Relaxed structures: Ge5Si8C

Biaxial strain was applied to Ge5Si8C in the (0001) plane. Positive strain is tensile. Indices refer to the conventional cell of the ordered crystal (R3m). The atoms and the rest of the lattice relaxed, so that the only stress is the imposed one.

Ge5Si8C (R3m), relaxed in vdW-DF (SIESTA):
{"group": "R3m", "cell": {"a": 3.917, "c": 67.191}, "sites": [["C", "3a", 0, 0, 0.2133], ["Ge", "3a", 0, 0, 0.2439], ["Ge", "3a", 0, 0, 0.6412], ["Ge", "3a", 0, 0, 0.679], ["Ge", "3a", 0, 0, 0.8236], ["Ge", "3a", 0, 0, 0.9252], ["Si", "3a", 0, 0, 0.0727], ["Si", "3a", 0, 0, 0.1084], ["Si", "3a", 0, 0, 0.3585], ["Si", "3a", 0, 0, 0.3942], ["Si", "3a", 0, 0, 0.503], ["Si", "3a", 0, 0, 0.5385], ["Si", "3a", 0, 0, 0.7868], ["Si", "3a", 0, 0, 0.9617]]}

Ge5Si8C (R3m), -1% biaxial strain in the (0001) plane, relaxed in r2SCAN (VASP):
{"group": "R3m", "cell": {"a": 3.774, "c": 65.775}, "sites": [["C", "3a", 0, 0, 0.7862], ["Ge", "3a", 0, 0, 0.0747], ["Ge", "3a", 0, 0, 0.1763], ["Ge", "3a", 0, 0, 0.3218], ["Ge", "3a", 0, 0, 0.3589], ["Ge", "3a", 0, 0, 0.7557], ["Si", "3a", 0, 0, 0.0386], ["Si", "3a", 0, 0, 0.2127], ["Si", "3a", 0, 0, 0.4611], ["Si", "3a", 0, 0, 0.4966], ["Si", "3a", 0, 0, 0.6064], ["Si", "3a", 0, 0, 0.6421], ["Si", "3a", 0, 0, 0.8916], ["Si", "3a", 0, 0, 0.9274]]}

Ge5Si8C (R3m), -1% biaxial strain in the (0001) plane, relaxed in PBEsol (VASP):
{"group": "R3m", "cell": {"a": 3.767, "c": 65.809}, "sites": [["C", "3a", 0, 0, 0.2136], ["Ge", "3a", 0, 0, 0.2439], ["Ge", "3a", 0, 0, 0.6411], ["Ge", "3a", 0, 0, 0.6782], ["Ge", "3a", 0, 0, 0.8238], ["Ge", "3a", 0, 0, 0.9252], ["Si", "3a", 0, 0, 0.0727], ["Si", "3a", 0, 0, 0.1084], ["Si", "3a", 0, 0, 0.358], ["Si", "3a", 0, 0, 0.3936], ["Si", "3a", 0, 0, 0.5036], ["Si", "3a", 0, 0, 0.5391], ["Si", "3a", 0, 0, 0.7874], ["Si", "3a", 0, 0, 0.9613]]}

Ge5Si8C (R3m), -1% biaxial strain in the (0001) plane, relaxed in vdW-DF (SIESTA):
{"group": "R3m", "cell": {"a": 3.878, "c": 67.404}, "sites": [["C", "3a", 0, 0, 0.2133], ["Ge", "3a", 0, 0, 0.2438], ["Ge", "3a", 0, 0, 0.6413], ["Ge", "3a", 0, 0, 0.6789], ["Ge", "3a", 0, 0, 0.8235], ["Ge", "3a", 0, 0, 0.9253], ["Si", "3a", 0, 0, 0.0728], ["Si", "3a", 0, 0, 0.1083], ["Si", "3a", 0, 0, 0.3586], ["Si", "3a", 0, 0, 0.3941], ["Si", "3a", 0, 0, 0.5031], ["Si", "3a", 0, 0, 0.5385], ["Si", "3a", 0, 0, 0.7869], ["Si", "3a", 0, 0, 0.9616]]}

Ge5Si8C (R3m), -2% biaxial strain in the (0001) plane, relaxed in r2SCAN (VASP):
{"group": "R3m", "cell": {"a": 3.736, "c": 66.048}, "sites": [["C", "3a", 0, 0, 0.7862], ["Ge", "3a", 0, 0, 0.0746], ["Ge", "3a", 0, 0, 0.1763], ["Ge", "3a", 0, 0, 0.3219], ["Ge", "3a", 0, 0, 0.3588], ["Ge", "3a", 0, 0, 0.7558], ["Si", "3a", 0, 0, 0.0387], ["Si", "3a", 0, 0, 0.2126], ["Si", "3a", 0, 0, 0.4611], ["Si", "3a", 0, 0, 0.4964], ["Si", "3a", 0, 0, 0.6065], ["Si", "3a", 0, 0, 0.642], ["Si", "3a", 0, 0, 0.8917], ["Si", "3a", 0, 0, 0.9273]]}

Ge5Si8C (R3m), -2% biaxial strain in the (0001) plane, relaxed in PBEsol (VASP):
{"group": "R3m", "cell": {"a": 3.729, "c": 66.128}, "sites": [["C", "3a", 0, 0, 0.7864], ["Ge", "3a", 0, 0, 0.0747], ["Ge", "3a", 0, 0, 0.1763], ["Ge", "3a", 0, 0, 0.3219], ["Ge", "3a", 0, 0, 0.3588], ["Ge", "3a", 0, 0, 0.7562], ["Si", "3a", 0, 0, 0.0388], ["Si", "3a", 0, 0, 0.2124], ["Si", "3a", 0, 0, 0.461], ["Si", "3a", 0, 0, 0.4963], ["Si", "3a", 0, 0, 0.6065], ["Si", "3a", 0, 0, 0.6419], ["Si", "3a", 0, 0, 0.8917], ["Si", "3a", 0, 0, 0.9272]]}

Ge5Si8C (R3m), -2% biaxial strain in the (0001) plane, relaxed in vdW-DF (SIESTA):
{"group": "R3m", "cell": {"a": 3.839, "c": 67.618}, "sites": [["C", "3a", 0, 0, 0.2133], ["Ge", "3a", 0, 0, 0.2438], ["Ge", "3a", 0, 0, 0.6413], ["Ge", "3a", 0, 0, 0.6788], ["Ge", "3a", 0, 0, 0.8235], ["Ge", "3a", 0, 0, 0.9253], ["Si", "3a", 0, 0, 0.0728], ["Si", "3a", 0, 0, 0.1083], ["Si", "3a", 0, 0, 0.3587], ["Si", "3a", 0, 0, 0.394], ["Si", "3a", 0, 0, 0.5033], ["Si", "3a", 0, 0, 0.5385], ["Si", "3a", 0, 0, 0.787], ["Si", "3a", 0, 0, 0.9614]]}

Ge5Si8C (R3m), -3% biaxial strain in the (0001) plane, relaxed in r2SCAN (VASP):
{"group": "R3m", "cell": {"a": 3.698, "c": 66.337}, "sites": [["C", "3a", 0, 0, 0.2138], ["Ge", "3a", 0, 0, 0.244], ["Ge", "3a", 0, 0, 0.6413], ["Ge", "3a", 0, 0, 0.678], ["Ge", "3a", 0, 0, 0.8236], ["Ge", "3a", 0, 0, 0.9255], ["Si", "3a", 0, 0, 0.0728], ["Si", "3a", 0, 0, 0.1082], ["Si", "3a", 0, 0, 0.3581], ["Si", "3a", 0, 0, 0.3934], ["Si", "3a", 0, 0, 0.5037], ["Si", "3a", 0, 0, 0.5389], ["Si", "3a", 0, 0, 0.7876], ["Si", "3a", 0, 0, 0.9612]]}

Ge5Si8C (R3m), -3% biaxial strain in the (0001) plane, relaxed in PBEsol (VASP):
{"group": "R3m", "cell": {"a": 3.691, "c": 66.483}, "sites": [["C", "3a", 0, 0, 0.7864], ["Ge", "3a", 0, 0, 0.0745], ["Ge", "3a", 0, 0, 0.1764], ["Ge", "3a", 0, 0, 0.322], ["Ge", "3a", 0, 0, 0.3586], ["Ge", "3a", 0, 0, 0.7564], ["Si", "3a", 0, 0, 0.039], ["Si", "3a", 0, 0, 0.2123], ["Si", "3a", 0, 0, 0.461], ["Si", "3a", 0, 0, 0.4961], ["Si", "3a", 0, 0, 0.6066], ["Si", "3a", 0, 0, 0.6418], ["Si", "3a", 0, 0, 0.8917], ["Si", "3a", 0, 0, 0.927]]}

Ge5Si8C (R3m), -3% biaxial strain in the (0001) plane, relaxed in vdW-DF (SIESTA):
{"group": "R3m", "cell": {"a": 3.8, "c": 67.854}, "sites": [["C", "3a", 0, 0, 0.7867], ["Ge", "3a", 0, 0, 0.0746], ["Ge", "3a", 0, 0, 0.1766], ["Ge", "3a", 0, 0, 0.3213], ["Ge", "3a", 0, 0, 0.3586], ["Ge", "3a", 0, 0, 0.7563], ["Si", "3a", 0, 0, 0.0387], ["Si", "3a", 0, 0, 0.2128], ["Si", "3a", 0, 0, 0.4615], ["Si", "3a", 0, 0, 0.4966], ["Si", "3a", 0, 0, 0.6061], ["Si", "3a", 0, 0, 0.6413], ["Si", "3a", 0, 0, 0.8918], ["Si", "3a", 0, 0, 0.9271]]}

Ge5Si8C (R3m), -3% biaxial strain in the (0001) plane, other dimensions held, relaxed in r2SCAN (VASP):
{"group": "R3m", "cell": {"a": 3.698, "c": 65.528}, "sites": [["C", "3a", 0, 0, 0.2137], ["Ge", "3a", 0, 0, 0.2441], ["Ge", "3a", 0, 0, 0.6412], ["Ge", "3a", 0, 0, 0.678], ["Ge", "3a", 0, 0, 0.8237], ["Ge", "3a", 0, 0, 0.9254], ["Si", "3a", 0, 0, 0.0728], ["Si", "3a", 0, 0, 0.1083], ["Si", "3a", 0, 0, 0.358], ["Si", "3a", 0, 0, 0.3934], ["Si", "3a", 0, 0, 0.5036], ["Si", "3a", 0, 0, 0.539], ["Si", "3a", 0, 0, 0.7875], ["Si", "3a", 0, 0, 0.9613]]}

Ge5Si8C (R3m), -3% biaxial strain in the (0001) plane, other dimensions held, relaxed in PBEsol (VASP):
{"group": "R3m", "cell": {"a": 3.691, "c": 65.518}, "sites": [["C", "3a", 0, 0, 0.7866], ["Ge", "3a", 0, 0, 0.0746], ["Ge", "3a", 0, 0, 0.1763], ["Ge", "3a", 0, 0, 0.322], ["Ge", "3a", 0, 0, 0.3587], ["Ge", "3a", 0, 0, 0.7563], ["Si", "3a", 0, 0, 0.0389], ["Si", "3a", 0, 0, 0.2124], ["Si", "3a", 0, 0, 0.4609], ["Si", "3a", 0, 0, 0.4962], ["Si", "3a", 0, 0, 0.6065], ["Si", "3a", 0, 0, 0.6419], ["Si", "3a", 0, 0, 0.8917], ["Si", "3a", 0, 0, 0.9271]]}

Ge5Si8C (R3m), -3% biaxial strain in the (0001) plane, other dimensions held, relaxed in vdW-DF (SIESTA):
{"group": "R3m", "cell": {"a": 3.8, "c": 67.192}, "sites": [["C", "3a", 0, 0, 0.7868], ["Ge", "3a", 0, 0, 0.0746], ["Ge", "3a", 0, 0, 0.1766], ["Ge", "3a", 0, 0, 0.3213], ["Ge", "3a", 0, 0, 0.3586], ["Ge", "3a", 0, 0, 0.7562], ["Si", "3a", 0, 0, 0.0386], ["Si", "3a", 0, 0, 0.2129], ["Si", "3a", 0, 0, 0.4614], ["Si", "3a", 0, 0, 0.4966], ["Si", "3a", 0, 0, 0.6061], ["Si", "3a", 0, 0, 0.6414], ["Si", "3a", 0, 0, 0.8917], ["Si", "3a", 0, 0, 0.9271]]}
